Crystal record: CdAsI (P21/m)

This crystal was built from CdSbI (P21/m) by replacing Sb by As.

How was it computed?
The geometry is from rVV10 (our DFT code, 420 eV cutoff) under symmetry constraints. Values from r2SCAN+D3(BJ) (our DFT code) follow a separate relaxation.

Computing times, on virtual CPUs of a shared AMD EPYC server
Method | k-points | One run
rVV10 (our DFT code) | 7×8×3 | 43 s on 1 CPU
r2SCAN+D3(BJ) (our DFT code) | 7×8×3 | 44 s on 1 CPU
rMGGAC (VASP) | 7×8×3 | not given
HISS (our DFT code) | 4×5×2 | 62 s on 2 CPUs
HSE06+D3(BJ) (VASP) | 4×5×2 | not given
One run is the wall time to compute the 6-atom cell from scratch, at fixed geometry with those k-points, plus any analysis of its bands, orbitals and charges, which differs between methods.

A machine-learned potential finds that this structure, once disturbed, distorts and gains at least 17 meV per atom. The relaxed crystal lies within 0.1 Å of the higher symmetry Cmcm. In a test of crystals so near a higher symmetry, about one in twenty had stopped over 1 meV per atom short of its minimum. rVV10: This metal's phonons change too much with the k-mesh or smearing to give. The formation energy's elemental references include the I2 molecule. The density of states is a broadened average over interpolated bands, and can be 20% or more from the value at the Fermi level itself. The geometry comes from the rVV10 functional, which tends to make lattice constants too large, by up to about 3%.

Where are the atoms?
data_CdAsI
_symmetry_space_group_name_H-M 'P21/m'
_symmetry_Int_Tables_number 11
_cell_length_a 4.51
_cell_length_b 4.164
_cell_length_c 11.312
_cell_angle_alpha 90
_cell_angle_beta 101.4
_cell_angle_gamma 90
loop_
_atom_site_label
_atom_site_fract_x
_atom_site_fract_y
_atom_site_fract_z
Cd1 0.0977 0.75 0.1994
As1 0.5322 0.75 0.0664
I1 0.1881 0.25 0.3745

What is known of its stability?
At 0 K, rVV10 finds no imaginary vibration at the zone centre.

What does the calculation predict?
Property | rVV10 | r2SCAN+D3(BJ)
Formation energy (eV/atom) | −0.431 | −0.471
Volume per atom (Å³) | 34.71 | 33.74
Bulk modulus (GPa) | 23 | 21
Density of states at E_F (states/eV per atom) | 0.19 | 0.18
Shear modulus (GPa) | 6 | 7

It has no band gap in rVV10, and the states at the Fermi level are mainly As p.